Hexagonal Ti2Al3C4 from first principles

This crystal was built from Zr2Al3C4 (P63/mmc) by replacing Zr by Ti.

Method
We optimised the atoms and lattice with plane-wave PBE in VASP, keeping the symmetry. For comparison we relaxed it with the machine-learned potential PET-OMAD-S.

Computing times, on virtual CPUs of a shared server
Method | k-points | One run
PBE (VASP) | 11×11×2 | 2.5 min on 4 CPUs
PET-OMAD-S | n/a | under 1 s on 1 CPU
One run is the wall time to compute the 18-atom cell from scratch, at fixed geometry with those k-points, plus any analysis of its bands, orbitals and charges, which differs between methods.

The density of states is a broadened average over interpolated bands, and can be 20% or more from the value at the Fermi level itself. The formation energy's elemental references include diamond-cubic C.

Structure
data_Ti2Al3C4
_symmetry_space_group_name_H-M 'P63/mmc'
_symmetry_Int_Tables_number 194
_cell_length_a 3.255
_cell_length_b 3.255
_cell_length_c 21.336
_cell_angle_alpha 90
_cell_angle_beta 90
_cell_angle_gamma 120
loop_
_atom_site_label
_atom_site_fract_x
_atom_site_fract_y
_atom_site_fract_z
C1 0.6667 0.3333 0.1208
C2 0 0 0
C3 0 0 0.25
Al1 0 0 0.1541
Al2 0.6667 0.3333 0.25
Ti1 0.3333 0.6667 0.0546

Properties
Method | Formation energy (eV/atom) | Volume per atom (Å³) | Bulk modulus (GPa) | Density of states within 0.4 eV of E_F (states/eV per atom)
PBE | −0.447 | 10.87 | n/a | 0.16
PET-OMAD-S | −0.435 | 10.67 | 198 | n/a

It has no band gap in PBE, and the states at the Fermi level are mainly Ti d.

Stability
At 0 K, PET-OMAD-S finds it unstable, with imaginary vibration in a supercell of 72 atoms (down to 66i cm⁻¹).